Crystal record: Ca3Co3In (Pm)

The starting structure is that of Ca3Au3In (Pnma), with Au replaced by Co.

VASP relaxed the atoms and the lattice in PBE, with PBE PAW potentials (Ca_pv, Co, In_d), a 520 eV cutoff, Gaussian smearing of 0.1 eV and 2×7×3 k-points along the computed cell's own vectors. The spins are collinear and spin–orbit coupling is left out, so no moment has an orbital part. An atom's moment is the part within a sphere round it, so the atoms' moments needn't add up to the cell's. In a test, such moments on V to Ni lay typically 0.2 to 0.4 μB from measured ordered moments. In a test, a search of spin orders like the one below ended with antiparallel spins for three in four known antiferromagnets, and with parallel ones for seven in eight ferromagnets.

Computing times, on virtual CPUs of a shared server
Method | k-points | Work | Runs | Total CPU time
PBE (VASP) | 2×7×3 | 1 cell of 28 atoms, relaxed | 6 | 17 h
A total includes any relaxation, mostly from another method's geometry, and further runs for band edges, spin states, other properties or references, whose cells and meshes can differ.

The relaxed crystal lies within 0.1 Å of the higher symmetry Pnma. In a test of crystals so near a higher symmetry, about one in twenty had stopped over 1 meV per atom short of its minimum. The PBE formation energy is against the pure elements, each relaxed by the same method, and has no fitted corrections. In a test on known compounds, such values lay typically 0.05 eV per atom from measured enthalpies, and over 0.18 in one case of ten.

Property | Method and value
Net spin moment of the 28-atom cell | PBE gives 9.34 μB
Formation energy | PBE gives 0.075 eV/atom
Volume | PBE gives 21.68 Å³ per atom

In PBE the state given has antiparallel spins that don't cancel, and no gap or one of under 0.1 eV. Its spins started with sizes of 2.5 μB on Co. The crystal was first relaxed from a start with parallel spins, and two other patterns of signs were then tried at that geometry. The lower lay 2 meV per atom of Co below the first state, so it was relaxed in its turn and is the one given. The first had parallel spins, with a net moment of 10.97 μB for this cell. So small a difference leaves the true order open. The relaxation kept the symmetry of the atoms and their starting spins. Any distortions of under 0.02 Å were then averaged out. The crystal started in the space group Pnma and ended in Pm. That change may belong to this one state at 0 K, and need not be seen in a sample.

As the formation energy is positive, the crystal is unstable against its elements in this method.

The crystal is monoclinic (Pm). Its 28-atom cell in fractional coordinates:
a, b, c = 16.582, 3.961, 9.243 Å; α, β, γ = 90°, 90.01°, 90°
Ca 0.8404 0.75 0.0025
Ca 0.3406 0.75 0.4971
Ca 0.1594 0.25 0.9972
Ca 0.557 0.75 0.2469
Ca 0.9434 0.25 0.747
Ca 0.056 0.75 0.2525
Ca 0.3716 0.25 0.1614
Ca 0.4437 0.25 0.7522
Ca 0.6291 0.75 0.8404
Ca 0.1284 0.75 0.6605
Ca 0.8708 0.25 0.34
Ca 0.6596 0.25 0.5033
Co 0.2384 0.75 0.2038
Co 0.0303 0.25 0.4832
Co 0.7379 0.75 0.2966
Co 0.9829 0.25 0.0437
Co 0.5304 0.25 0.0168
Co 0.762 0.25 0.7963
Co 0.9695 0.75 0.5164
Co 0.5171 0.75 0.5437
Co 0.4689 0.75 0.9827
Co 0.2618 0.25 0.7047
Co 0.4833 0.25 0.4546
Co 0.017 0.75 0.9555
In 0.8033 0.75 0.6102
In 0.1959 0.25 0.3897
In 0.697 0.25 0.1104
In 0.3043 0.75 0.8906

Spin moments in μB, in the same order of atoms:
PBE: −0.08 −0.02 −0.06 −0.12 −0.12 −0.12 −0.08 −0.09 −0.08 −0.01 −0.08 −0.08 0.98 1.09 0.93 1.16 1.16 0.93 1.09 1.17 1.17 −1.03 1.16 1.15 −0.03 −0.03 −0.03 0.01